Relaxed structures: ZnSiO3

A uniaxial stress strained ZnSiO3 along [0001]. Positive strain is tensile. Indices refer to the conventional cell of the ordered crystal (R32). The atoms and the rest of the lattice relaxed, so that the only stress is the imposed one.

ZnSiO3 (R32), -1% uniaxial strain along [0001], relaxed in PBEsol (VASP):
{"group": "R32", "cell": {"a": 4.927, "c": 12.646}, "sites": [["O", "9d", 0, 0.7313, 0], ["O", "9e", 0, 0.3586, 0.5], ["Si", "6c", 0, 0, 0.1013], ["Zn", "6c", 0, 0, 0.387]]}

ZnSiO3 (R32), -2% uniaxial strain along [0001], relaxed in PBEsol (VASP):
{"group": "R32", "cell": {"a": 4.937, "c": 12.518}, "sites": [["O", "9d", 0, 0.7315, 0], ["O", "9e", 0, 0.3581, 0.5], ["Si", "6c", 0, 0, 0.1017], ["Zn", "6c", 0, 0, 0.3863]]}

ZnSiO3 (R32), -3% uniaxial strain along [0001], relaxed in PBEsol (VASP):
{"group": "R32", "cell": {"a": 4.948, "c": 12.391}, "sites": [["O", "9d", 0, 0.7318, 0], ["O", "9e", 0, 0.3576, 0.5], ["Si", "6c", 0, 0, 0.1021], ["Zn", "6c", 0, 0, 0.3856]]}

ZnSiO3 (R32), -3% uniaxial strain along [0001], other dimensions held, relaxed in PBEsol (VASP):
{"group": "R32", "cell": {"a": 4.916, "c": 12.391}, "sites": [["O", "9d", 0, 0.7311, 0], ["O", "9e", 0, 0.3571, 0.5], ["Si", "6c", 0, 0, 0.1019], ["Zn", "6c", 0, 0, 0.3864]]}
